Relaxed structures: Ni2Al3

A uniaxial stress strained Ni2Al3 along [100]. Positive strain is tensile. The atoms and the rest of the lattice relaxed, so that the only stress is the imposed one.

Ni2Al3 (I4/mmm), relaxed in N12 (VASP):
{"group": "I4/mmm", "cell": {"a": 2.916, "c": 14.309}, "sites": [["Al", "2a", 0, 0, 0], ["Al", "4e", 0, 0, 0.192], ["Ni", "4e", 0, 0, 0.4003]]}

Ni2Al3 (I4/mmm), -2.4% uniaxial strain along [100], relaxed in r2SCAN (VASP):
{"group": "Immm", "cell": {"a": 2.895, "b": 3.006, "c": 14.25}, "sites": [["Al", "2b", 0, 0.5, 0.5], ["Al", "4j", 0, 0.5, 0.3105], ["Ni", "4j", 0, 0.5, 0.1019]]}

Ni2Al3 (I4/mmm), -2.4% uniaxial strain along [100], relaxed in PBEsol (VASP):
{"group": "Immm", "cell": {"a": 2.898, "b": 3.009, "c": 14.276}, "sites": [["Al", "2b", 0, 0.5, 0.5], ["Al", "4j", 0, 0.5, 0.311], ["Ni", "4j", 0, 0.5, 0.1015]]}

Ni2Al3 (I4/mmm), -1.2% uniaxial strain along [100], relaxed in r2SCAN (VASP):
{"group": "Immm", "cell": {"a": 2.93, "b": 2.986, "c": 14.19}, "sites": [["Al", "2b", 0, 0.5, 0.5], ["Al", "4j", 0, 0.5, 0.3103], ["Ni", "4j", 0, 0.5, 0.1022]]}

Ni2Al3 (I4/mmm), -1.2% uniaxial strain along [100], relaxed in PBEsol (VASP):
{"group": "Immm", "cell": {"a": 2.934, "b": 2.989, "c": 14.213}, "sites": [["Al", "2b", 0, 0.5, 0.5], ["Al", "4j", 0, 0.5, 0.3107], ["Ni", "4j", 0, 0.5, 0.1018]]}

Ni2Al3 (I4/mmm), -1.2% uniaxial strain along [100], relaxed in N12 (VASP):
{"group": "Immm", "cell": {"a": 2.882, "b": 2.931, "c": 14.368}, "sites": [["Al", "2b", 0, 0.5, 0.5], ["Al", "4j", 0, 0.5, 0.3082], ["Ni", "4j", 0, 0.5, 0.0995]]}

Ni2Al3 (I4/mmm), +1.2% uniaxial strain along [100], relaxed in r2SCAN (VASP):
{"group": "Immm", "cell": {"a": 2.944, "b": 3.001, "c": 14.097}, "sites": [["Al", "2a", 0, 0, 0], ["Al", "4i", 0, 0, 0.19], ["Ni", "4i", 0, 0, 0.3975]]}

Ni2Al3 (I4/mmm), +1.2% uniaxial strain along [100], relaxed in PBEsol (VASP):
{"group": "Immm", "cell": {"a": 2.95, "b": 3.005, "c": 14.109}, "sites": [["Al", "2a", 0, 0, 0], ["Al", "4i", 0, 0, 0.1896], ["Ni", "4i", 0, 0, 0.3978]]}

Ni2Al3 (I4/mmm), +1.2% uniaxial strain along [100], relaxed in N12 (VASP):
{"group": "Immm", "cell": {"a": 2.901, "b": 2.952, "c": 14.262}, "sites": [["Al", "2b", 0, 0.5, 0.5], ["Al", "4j", 0, 0.5, 0.3079], ["Ni", "4j", 0, 0.5, 0.0999]]}

Ni2Al3 (I4/mmm), +2.4% uniaxial strain along [100], relaxed in r2SCAN (VASP):
{"group": "Immm", "cell": {"a": 2.922, "b": 3.037, "c": 14.068}, "sites": [["Al", "2a", 0, 0, 0], ["Al", "4i", 0, 0, 0.19], ["Ni", "4i", 0, 0, 0.3973]]}

Ni2Al3 (I4/mmm), +2.4% uniaxial strain along [100], relaxed in PBEsol (VASP):
{"group": "Immm", "cell": {"a": 2.928, "b": 3.041, "c": 14.073}, "sites": [["Al", "2a", 0, 0, 0], ["Al", "4i", 0, 0, 0.1897], ["Ni", "4i", 0, 0, 0.3976]]}

Ni2Al3 (I4/mmm), +2.4% uniaxial strain along [100], other dimensions held, relaxed in r2SCAN (VASP):
{"group": "Immm", "cell": {"a": 2.966, "b": 3.037, "c": 14.138}, "sites": [["Al", "2a", 0, 0, 0], ["Al", "4i", 0, 0, 0.1899], ["Ni", "4i", 0, 0, 0.3971]]}

Ni2Al3 (I4/mmm), +2.4% uniaxial strain along [100], other dimensions held, relaxed in PBEsol (VASP):
{"group": "Immm", "cell": {"a": 2.97, "b": 3.041, "c": 14.156}, "sites": [["Al", "2b", 0, 0.5, 0.5], ["Al", "4j", 0, 0.5, 0.3105], ["Ni", "4j", 0, 0.5, 0.1025]]}

Ni2Al3 (I4/mmm), +2.4% uniaxial strain along [100], other dimensions held, relaxed in N12 (VASP):
{"group": "Immm", "cell": {"a": 2.917, "b": 2.987, "c": 14.307}, "sites": [["Al", "2a", 0, 0, 0], ["Al", "4i", 0, 0, 0.192], ["Ni", "4i", 0, 0, 0.4]]}
